Relaxed structures: TiCu2Al

In TiCu2Al, one Ti atom in 12 (site 2 of 3) was replaced by Sc or Hf. All runs used one cell of 48 atoms, in which the atoms and the lattice relaxed.

Sc substituting for Ti (site 2 of 3) in TiCu2Al (P4mm), 1 in 12, relaxed in r2SCAN:
{"group": "I4mm", "cell": {"a": 6.145, "c": 34.948}, "sites": [["Al", "2a", 0, 0, 0.2752], ["Al", "2a", 0, 0, 0.7749], ["Al", "4b", 0, 0.5, 0.2751], ["Al", "8c", 0.2485, 0.2485, 0.2279], ["Al", "8c", 0.2499, 0.2499, 0.3876], ["Cu", "2a", 0, 0, 0.0166], ["Cu", "2a", 0, 0, 0.1927], ["Cu", "2a", 0, 0, 0.3487], ["Cu", "2a", 0, 0, 0.5163], ["Cu", "2a", 0, 0, 0.6948], ["Cu", "2a", 0, 0, 0.849], ["Cu", "4b", 0, 0.5, 0.0165], ["Cu", "4b", 0, 0.5, 0.1924], ["Cu", "4b", 0, 0.5, 0.3489], ["Cu", "8c", 0.2395, 0.2395, 0.6546], ["Cu", "8c", 0.2496, 0.2496, 0.8102], ["Cu", "8c", 0.2499, 0.2499, 0.9799], ["Sc", "2a", 0, 0, 0.1117], ["Ti", "2a", 0, 0, 0.438], ["Ti", "2a", 0, 0, 0.6084], ["Ti", "2a", 0, 0, 0.9382], ["Ti", "4b", 0, 0.5, 0.1089], ["Ti", "4b", 0, 0.5, 0.4381], ["Ti", "8c", 0.2486, 0.2486, 0.5587]]}

Sc substituting for Ti (site 2 of 3) in TiCu2Al (P4mm), 1 in 12, relaxed in PBEsol:
{"group": "I4mm", "cell": {"a": 6.122, "c": 34.786}, "sites": [["Al", "2a", 0, 0, 0.2757], ["Al", "2a", 0, 0, 0.775], ["Al", "4b", 0, 0.5, 0.2754], ["Al", "8c", 0.248, 0.248, 0.2272], ["Al", "8c", 0.2499, 0.2499, 0.3882], ["Cu", "2a", 0, 0, 0.0171], ["Cu", "2a", 0, 0, 0.1915], ["Cu", "2a", 0, 0, 0.3491], ["Cu", "2a", 0, 0, 0.5167], ["Cu", "2a", 0, 0, 0.6942], ["Cu", "2a", 0, 0, 0.8494], ["Cu", "4b", 0, 0.5, 0.0169], ["Cu", "4b", 0, 0.5, 0.1914], ["Cu", "4b", 0, 0.5, 0.3493], ["Cu", "8c", 0.2394, 0.2394, 0.6537], ["Cu", "8c", 0.2492, 0.2492, 0.8107], ["Cu", "8c", 0.2498, 0.2498, 0.9802], ["Sc", "2a", 0, 0, 0.1111], ["Ti", "2a", 0, 0, 0.4385], ["Ti", "2a", 0, 0, 0.608], ["Ti", "2a", 0, 0, 0.9386], ["Ti", "4b", 0, 0.5, 0.1086], ["Ti", "4b", 0, 0.5, 0.4386], ["Ti", "8c", 0.2483, 0.2483, 0.5587]]}

Hf substituting for Ti (site 2 of 3) in TiCu2Al (P4mm), 1 in 12, relaxed in r2SCAN:
{"group": "I4mm", "cell": {"a": 6.148, "c": 34.901}, "sites": [["Al", "2a", 0, 0, 0.2751], ["Al", "2a", 0, 0, 0.775], ["Al", "4b", 0, 0.5, 0.2751], ["Al", "8c", 0.2491, 0.2491, 0.228], ["Al", "8c", 0.25, 0.25, 0.3877], ["Cu", "2a", 0, 0, 0.0169], ["Cu", "2a", 0, 0, 0.1926], ["Cu", "2a", 0, 0, 0.3488], ["Cu", "2a", 0, 0, 0.5161], ["Cu", "2a", 0, 0, 0.6943], ["Cu", "2a", 0, 0, 0.8488], ["Cu", "4b", 0, 0.5, 0.0165], ["Cu", "4b", 0, 0.5, 0.1924], ["Cu", "4b", 0, 0.5, 0.3489], ["Cu", "8c", 0.2412, 0.2412, 0.6547], ["Cu", "8c", 0.2495, 0.2495, 0.98], ["Cu", "8c", 0.2499, 0.2499, 0.3101], ["Hf", "2a", 0, 0, 0.1109], ["Ti", "2a", 0, 0, 0.4381], ["Ti", "2a", 0, 0, 0.6089], ["Ti", "2a", 0, 0, 0.9382], ["Ti", "4b", 0, 0.5, 0.109], ["Ti", "4b", 0, 0.5, 0.4382], ["Ti", "8c", 0.2478, 0.2478, 0.5586]]}

Hf substituting for Ti (site 2 of 3) in TiCu2Al (P4mm), 1 in 12, relaxed in PBEsol:
{"group": "I4mm", "cell": {"a": 6.129, "c": 34.719}, "sites": [["Al", "2a", 0, 0, 0.2756], ["Al", "2a", 0, 0, 0.7751], ["Al", "4b", 0, 0.5, 0.2754], ["Al", "8c", 0.2486, 0.2486, 0.2273], ["Al", "8c", 0.2499, 0.2499, 0.3883], ["Cu", "2a", 0, 0, 0.0173], ["Cu", "2a", 0, 0, 0.1916], ["Cu", "2a", 0, 0, 0.3492], ["Cu", "2a", 0, 0, 0.5165], ["Cu", "2a", 0, 0, 0.6937], ["Cu", "2a", 0, 0, 0.8493], ["Cu", "4b", 0, 0.5, 0.0169], ["Cu", "4b", 0, 0.5, 0.1915], ["Cu", "4b", 0, 0.5, 0.3493], ["Cu", "8c", 0.2408, 0.2408, 0.6538], ["Cu", "8c", 0.2495, 0.2495, 0.9802], ["Cu", "8c", 0.2496, 0.2496, 0.8106], ["Hf", "2a", 0, 0, 0.1104], ["Ti", "2a", 0, 0, 0.4385], ["Ti", "2a", 0, 0, 0.6085], ["Ti", "2a", 0, 0, 0.9387], ["Ti", "4b", 0, 0.5, 0.1086], ["Ti", "4b", 0, 0.5, 0.4386], ["Ti", "8c", 0.2477, 0.2477, 0.5586]]}
